Relaxed structures: YHF

In YHF at 12 GPa, every Y atom was replaced by Ga or La. Each began in the structure of YHF, and the atoms and the lattice relaxed at 12 GPa within its symmetry.

YHF (F-43m), at 12 GPa, relaxed in PBE (Quantum ESPRESSO):
{"group": "F-43m", "cell": {"a": 5.234}, "sites": [["F", "4d", 0.25, 0.25, 0.75], ["H", "4c", 0.25, 0.25, 0.25], ["Y", "4a", 0, 0, 0]]}

GaHF (F-43m), at 12 GPa, relaxed in PBE (Quantum ESPRESSO):
{"group": "F-43m", "cell": {"a": 5.006}, "sites": [["F", "4d", 0.25, 0.25, 0.75], ["Ga", "4a", 0, 0, 0], ["H", "4c", 0.25, 0.25, 0.25]]}

LaHF (F-43m), at 12 GPa, relaxed in PBE (Quantum ESPRESSO):
{"group": "F-43m", "cell": {"a": 5.568}, "sites": [["F", "4d", 0.25, 0.25, 0.75], ["H", "4c", 0.25, 0.25, 0.25], ["La", "4a", 0, 0, 0]]}
